Relaxed structures: Mn3Rh

In Mn3Rh, every Rh atom was replaced by Co, Ni, Pd or Pt. Each began in the structure of Mn3Rh, and the atoms and the lattice relaxed within its symmetry.

Mn3Rh (P-4m2), spin-polarized, relaxed in r2SCAN (VASP):
{"group": "P-4m2", "cell": {"a": 3.764, "c": 4.006}, "sites": [["Mn", "1b", 0.5, 0.5, 0], ["Mn", "2g", 0, 0.5, 0.4794], ["Rh", "1a", 0, 0, 0]]}

Mn3Pd (P-4m2), spin-polarized, relaxed in r2SCAN (VASP):
{"group": "P-4m2", "cell": {"a": 3.802, "c": 4.101}, "sites": [["Mn", "1b", 0.5, 0.5, 0], ["Mn", "2g", 0, 0.5, 0.479], ["Pd", "1a", 0, 0, 0]]}

Mn3Pt (P-4m2), spin-polarized, relaxed in PBEsol (VASP):
{"group": "P-4m2", "cell": {"a": 3.66, "c": 3.762}, "sites": [["Mn", "1b", 0.5, 0.5, 0], ["Mn", "2g", 0, 0.5, 0.4805], ["Pt", "1a", 0, 0, 0]]}

Mn3Ni (P-4m2), held on the lattice of Mn3Rh, spin-polarized, relaxed in PBEsol (VASP):
{"group": "P-4m2", "cell": {"a": 3.599, "c": 3.644}, "sites": [["Mn", "1b", 0.5, 0.5, 0], ["Mn", "2g", 0, 0.5, 0.4769], ["Ni", "1a", 0, 0, 0]]}
